Relaxed structures: Li2CuMoWO8

One point defect at a time was put into Li2CuMoWO8: Li vacancy (site 1 of 2); Li vacancy (site 2 of 2); Cu-on-Li antisite (site 2 of 2). The perfect cell has 26 atoms. Its lattice was held, and the atoms relaxed.

Li2CuMoWO8 (P1), spin-polarized, relaxed in r2SCAN:
26
Lattice="-2.8728 4.9729 0.1141 -1.611 -3.2695 5.4572 5.4929 1.8342 5.5952" pbc="T T T"
Cu -1.431 2.481 0.061
O -2.124 4.033 1.064
Mo 1.46 0.381 1.875
O -0.092 1.736 2
O -2.556 2.04 3.215
O 2.433 2.106 3.227
O 0.588 0.042 3.568
W -0.956 1.38 3.692
Li -0.533 -1.531 4.252
Li 1.582 3.507 4.378
O -0.239 2.708 4.633
O -1.492 0.216 5.039
O 0.624 5.254 5.165
Cu -0.926 4.25 5.644
O 0.388 -1.722 6.011
O 2.504 3.317 6.137
O 1.253 0.829 6.533
Li -0.576 0.007 6.796
Li 1.54 5.046 6.922
Mo 1.965 2.149 7.458
O 0.413 3.505 7.583
O -1.426 1.466 7.951
O 3.562 1.531 7.963
O 1.092 1.811 9.152
W -0.451 3.148 9.275
O 3.138 -0.496 10.102

A neutral Li vacancy (site 1 of 2) in Li2CuMoWO8 (P1), 26-atom cell, spin-polarized, relaxed in r2SCAN:
25
Lattice="-2.8728 4.9729 0.1141 -1.611 -3.2695 5.4572 5.4929 1.8342 5.5952" pbc="T T T"
O -2.064 4.082 1.046
Mo 1.462 0.383 1.906
O -0.089 1.776 2.015
O -2.567 2.095 3.238
O 2.461 2.068 3.247
O 0.581 0.067 3.568
W -0.991 1.417 3.679
Li -0.584 -1.481 4.17
Li 1.589 3.491 4.393
O -0.275 2.763 4.675
O -1.505 0.243 5.029
O 0.573 5.183 5.159
Cu -0.895 4.232 5.696
O 0.428 -1.659 6.005
O 2.555 3.227 6.104
O 1.303 0.743 6.532
Li -0.579 0.011 6.759
Mo 1.976 2.158 7.428
O 0.391 3.377 7.58
O -1.427 1.437 7.935
O 3.539 1.629 8.055
O 1.11 1.785 9.215
W -0.423 3.095 9.303
O 3.144 -0.514 10.103
Cu 2.401 1.083 11.05

A neutral Li vacancy (site 1 of 2) in Li2CuMoWO8 (P1), 26-atom cell, spin-polarized, relaxed in PBE:
25
Lattice="-3.002 5.066 0.0287 -1.5124 -3.3286 5.589 5.6916 1.7395 5.8116" pbc="T T T"
O -2.121 4.144 0.994
Mo 1.527 0.341 1.987
O -0.036 1.787 2.105
O 2.58 2.005 3.404
O -2.541 2.165 3.369
O 0.617 0.017 3.614
W -0.975 1.421 3.734
Li -0.481 -1.535 4.378
Li 1.685 3.473 4.566
O -0.229 2.73 4.788
O -1.453 0.186 5.084
O 0.615 5.166 5.191
Cu -0.875 4.237 5.773
O 0.545 -1.708 6.211
O 2.676 3.194 6.293
O 1.441 0.679 6.683
Li -0.513 -0.027 6.856
Mo 2.094 2.089 7.616
O 0.536 3.368 7.77
O -1.374 1.435 8.008
O 3.671 1.605 8.257
O 1.207 1.718 9.372
W -0.317 3.071 9.47
O 3.382 -0.642 10.399
Cu 2.635 0.969 11.361

A neutral Li vacancy (site 2 of 2) in Li2CuMoWO8 (P1), 26-atom cell, spin-polarized, relaxed in PBE (doubtful):
25
Lattice="-3.002 5.066 0.0287 -1.5124 -3.3286 5.589 5.6916 1.7395 5.8116" pbc="T T T"
O -2.209 4.149 0.997
Mo 1.542 0.341 1.992
O -0.013 1.774 2.112
O 2.616 1.92 3.298
O -2.533 2.112 3.319
O 0.643 0.012 3.623
W -0.939 1.442 3.753
Li -0.464 -1.557 4.423
O -0.29 2.757 4.792
O -1.457 0.177 5.062
O 0.59 5.276 5.3
Cu -0.901 4.256 5.766
O 0.535 -1.73 6.187
O 2.673 3.29 6.406
O 1.414 0.692 6.691
Li -0.496 -0.051 6.907
Li 1.606 4.994 7.002
Mo 2.109 2.081 7.64
O 0.562 3.438 7.775
O -1.384 1.385 7.966
O 3.705 1.482 8.172
O 1.25 1.794 9.363
W -0.316 3.067 9.495
O 3.361 -0.621 10.401
Cu 2.608 0.988 11.307

A neutral Cu-on-Li antisite (site 2 of 2) in Li2CuMoWO8 (P1), 26-atom cell, spin-polarized, relaxed in r2SCAN:
26
Lattice="-2.8728 4.9729 0.1141 -1.611 -3.2695 5.4572 5.4929 1.8342 5.5952" pbc="T T T"
Cu -1.385 2.452 0.124
O -2.144 4.028 1.075
Mo 1.431 0.393 1.845
O -0.097 1.735 1.999
O -2.568 1.995 3.205
O 2.4 2.17 3.265
O 0.591 0.04 3.574
W -0.959 1.335 3.701
Li -0.528 -1.552 4.218
Cu 1.52 3.565 4.288
O -0.232 2.689 4.624
O -1.471 0.223 5.068
O 0.652 5.218 5.131
Cu 1.891 -0.688 5.492
O 0.351 -1.724 5.989
O 2.521 3.288 6.147
O 1.258 0.835 6.585
Li -0.579 0.036 6.801
Li 1.542 5.051 6.922
Mo 2.01 2.15 7.482
O 0.424 3.514 7.595
O -1.424 1.525 7.947
O 3.602 1.495 7.992
O 1.096 1.799 9.18
W -0.448 3.173 9.234
O 3.16 -0.525 10.097

A neutral Cu-on-Li antisite (site 2 of 2) in Li2CuMoWO8 (P1), 26-atom cell, spin-polarized, relaxed in PBE:
26
Lattice="-3.002 5.066 0.0287 -1.5124 -3.3286 5.589 5.6916 1.7395 5.8116" pbc="T T T"
Cu -1.452 2.496 0.071
O -2.214 4.102 1.023
Mo 1.488 0.366 1.916
O -0.033 1.749 2.08
O -2.554 1.993 3.284
O 2.529 2.121 3.464
O 0.607 -0.007 3.612
W -0.931 1.33 3.755
Li -0.412 -1.625 4.386
Cu 1.611 3.54 4.414
O -0.197 2.671 4.719
O -1.419 0.175 5.127
O 0.685 5.177 5.189
Cu 2.029 -0.76 5.682
O 0.481 -1.774 6.184
O 2.64 3.272 6.351
O 1.397 0.796 6.766
Li -0.519 0.018 6.897
Li 1.6 5.055 7.011
Mo 2.166 2.1 7.69
O 0.562 3.5 7.815
O -1.39 1.54 8.053
O 3.761 1.424 8.164
O 1.214 1.742 9.37
W -0.342 3.136 9.425
O 3.406 -0.678 10.42
